Relaxed structures: KScSe2

In KScSe2, every K atom was replaced by Rb or Cs. Each began in the structure of KScSe2, and the atoms and the lattice relaxed within its symmetry.

KScSe2 (P-3m1), relaxed in r2SCAN (VASP):
{"group": "P-3m1", "cell": {"a": 3.976, "c": 7.731}, "sites": [["K", "1a", 0, 0, 0], ["Sc", "1b", 0, 0, 0.5], ["Se", "2d", "1/3", "2/3", 0.3055]]}

RbScSe2 (P-3m1), relaxed in PBEsol (Quantum ESPRESSO):
{"group": "P-3m1", "cell": {"a": 3.951, "c": 7.95}, "sites": [["Rb", "1a", 0, 0, 0], ["Sc", "1b", 0, 0, 0.5], ["Se", "2d", "1/3", "2/3", 0.3135]]}

CsScSe2 (P-3m1), relaxed in PBEsol (Quantum ESPRESSO):
{"group": "P-3m1", "cell": {"a": 3.971, "c": 8.278}, "sites": [["Cs", "1a", 0, 0, 0], ["Sc", "1b", 0, 0, 0.5], ["Se", "2d", "1/3", "2/3", 0.3219]]}

RbScSe2 (P-3m1), held on the lattice of KScSe2, relaxed in r2SCAN (VASP):
{"group": "P-3m1", "cell": {"a": 3.976, "c": 7.731}, "sites": [["Rb", "1a", 0, 0, 0], ["Sc", "1b", 0, 0, 0.5], ["Se", "2d", "1/3", "2/3", 0.3107]]}

RbScSe2 (P-3m1), held on the lattice of KScSe2, relaxed in PBEsol (Quantum ESPRESSO):
{"group": "P-3m1", "cell": {"a": 3.921, "c": 7.664}, "sites": [["Rb", "1a", 0, 0, 0], ["Sc", "1b", 0, 0, 0.5], ["Se", "2d", "1/3", "2/3", 0.3097]]}
